Relaxed structures: CdHfAs2O8

Films of CdHfAs2O8 with (100) faces were cut to different thicknesses. Each has the bulk's composition, and bare surfaces. The in-plane lattice was held at the bulk's, and all atoms relaxed.

The (100) surface of CdHfAs2O8 (I-4m2), 3.4 Å film, relaxed in PBEsol (VASP):
12
Lattice="6.8823 0 0 0 6.1646 0 0 0 15.6858" pbc="T T F"
O 0 5.648 6.48
O 3.441 4.953 6.589
As 3.441 0.013 7.843
O 2.249 1.269 7.843
O 4.633 1.269 7.843
Cd 0 1.383 7.843
Hf 3.441 3.326 7.843
O 1.332 3.478 7.843
O 5.55 3.478 7.843
As 0 4.654 7.843
O 3.441 4.953 9.096
O 0 5.648 9.206

The (100) surface of CdHfAs2O8 (I-4m2), 6.9 Å film, relaxed in PBEsol (VASP):
24
Lattice="6.8823 0 0 0 6.1646 0 0 0 19.1271" pbc="T T F"
O 3.441 4.813 6.507
O 0 5.739 6.617
O 2.244 1.254 7.52
O 4.638 1.254 7.52
As 3.441 6.149 7.583
Cd 0 1.505 7.86
Hf 3.441 3.13 7.91
O 1.322 3.514 7.886
O 5.561 3.514 7.886
As 0 4.628 7.858
O 3.441 5.1 8.974
O 0 5.633 9.294
O 3.441 2.551 9.833
O 0 2.018 10.153
Hf 0 0.048 11.217
O 2.12 0.432 11.241
O 4.763 0.432 11.241
As 3.441 1.546 11.269
Cd 3.441 4.588 11.267
As 0 3.067 11.545
O 1.197 4.336 11.607
O 5.685 4.336 11.607
O 3.441 2.657 12.51
O 0 1.731 12.62

The (100) surface of CdHfAs2O8 (I-4m2), 10.3 Å film, relaxed in PBEsol (VASP):
36
Lattice="6.8823 0 0 0 6.1646 0 0 0 22.5683" pbc="T T F"
O 3.441 4.809 6.537
O 0 5.695 6.587
O 2.25 1.262 7.558
O 4.633 1.262 7.558
As 3.441 6.156 7.603
Cd 0 1.469 7.803
Hf 3.441 3.153 7.944
O 1.33 3.504 7.891
O 5.552 3.504 7.891
As 0 4.621 7.866
O 3.441 5.115 8.998
O 0 5.636 9.267
O 3.441 2.631 9.943
O 0 1.874 10.054
O 2.106 0.509 11.284
O 4.777 0.509 11.284
As 3.441 1.557 11.284
As 0 3.069 11.284
O 1.241 4.255 11.284
O 5.642 4.255 11.284
Cd 3.441 4.688 11.284
Hf 0 6.153 11.284
O 0 1.874 12.515
O 3.441 2.631 12.625
O 0 5.636 13.302
O 3.441 5.115 13.571
Hf 3.441 3.153 14.624
O 1.33 3.504 14.677
O 5.552 3.504 14.677
As 0 4.621 14.702
Cd 0 1.469 14.765
O 2.25 1.262 15.01
O 4.633 1.262 15.01
As 3.441 6.156 14.965
O 3.441 4.809 16.031
O 0 5.695 15.982
